Relaxed structures: In5P4Sb

Films of In5P4Sb with (100) faces were cut to different thicknesses. Each has the bulk's composition, and bare surfaces. Indices refer to the conventional cell of the ordered crystal (I-4m2). On the cubic axes of the simpler crystal in which P and Sb aren't told apart, (100) is of the type {110}. The in-plane lattice was held at the bulk's, and all atoms relaxed.

The (100) surface of In5P4Sb (I-4m2), 4.3 Å film, relaxed in PBEsol (Quantum ESPRESSO):
20
Lattice="4.2472 0 0 0 29.9384 0 0 0 15.1258" pbc="T T F"
Sb 0 22.202 5.489
P 0 4.45 6.439
P 0 16.329 6.364
P 0 10.016 6.53
P 0 28.197 6.503
In 2.124 21.078 6.843
In 2.124 15.275 7.232
In 2.124 3.356 7.289
In 2.124 27.136 7.36
In 0 24.107 7.516
In 2.124 9.137 7.61
In 0 12.167 7.766
In 0 18.325 7.837
In 0 0.306 7.894
In 0 6.109 8.283
P 2.124 13.227 8.623
P 2.124 24.985 8.596
P 2.124 19.419 8.687
P 2.124 1.36 8.762
Sb 2.124 7.233 9.637

The (100) surface of In5P4Sb (I-4m2), 6.4 Å film, relaxed in PBEsol (Quantum ESPRESSO):
30
Lattice="4.2472 0 0 0 29.9384 0 0 0 17.2517" pbc="T T F"
Sb 0 22.543 6.029
P 0 4.262 6.319
P 0 10.746 6.32
P 0 16.523 6.32
P 0 28.406 6.32
In 2.124 9.465 6.835
In 2.124 3.007 6.891
In 2.124 15.273 6.893
In 2.124 21.027 6.878
In 2.124 27.158 6.901
P 2.124 1.134 8.626
In 0 5.438 8.626
Sb 2.124 7.273 8.626
In 0 11.921 8.626
P 2.124 13.396 8.626
In 0 17.707 8.626
P 2.124 19.189 8.626
In 0 23.777 8.626
P 2.124 25.275 8.626
In 0 29.596 8.626
In 2.124 3.007 10.361
In 2.124 9.465 10.417
In 2.124 15.273 10.358
In 2.124 21.027 10.374
In 2.124 27.158 10.351
P 0 4.262 10.932
P 0 10.746 10.932
P 0 16.523 10.932
P 0 28.406 10.931
Sb 0 22.543 11.223

The (100) surface of In5P4Sb (I-4m2), 8.5 Å film, relaxed in PBEsol (Quantum ESPRESSO):
40
Lattice="4.2472 0 0 0 29.9384 0 0 0 19.3775" pbc="T T F"
P 0 4.231 5.868
P 0 11.041 6.219
P 0 28.2 6.207
Sb 0 22.302 6.312
In 2.124 3.077 6.631
In 2.124 9.751 6.698
P 0 16.629 6.691
In 2.124 27.086 7.027
In 2.124 15.4 7.318
In 2.124 20.969 7.45
In 0 5.664 7.972
Sb 2.124 7.433 8.236
P 2.124 1.232 8.342
In 0 29.725 8.251
In 0 12.021 8.577
In 0 23.856 8.674
P 2.124 25.315 8.819
P 2.124 13.436 8.886
In 0 17.777 8.969
P 2.124 19.208 9.233
P 0 4.239 10.145
In 2.124 2.808 10.409
P 0 28.405 10.492
P 0 10.346 10.559
In 2.124 8.887 10.703
In 2.124 26.99 10.8
P 0 16.201 11.036
In 2.124 14.756 11.127
Sb 0 22.402 11.141
In 2.124 20.633 11.405
In 0 6 11.927
In 0 0.431 12.06
In 0 12.117 12.35
P 2.124 1.66 12.686
In 0 18.046 12.746
In 0 24.72 12.679
Sb 2.124 7.333 13.066
P 2.124 13.231 13.171
P 2.124 26.011 13.158
P 2.124 19.2 13.51
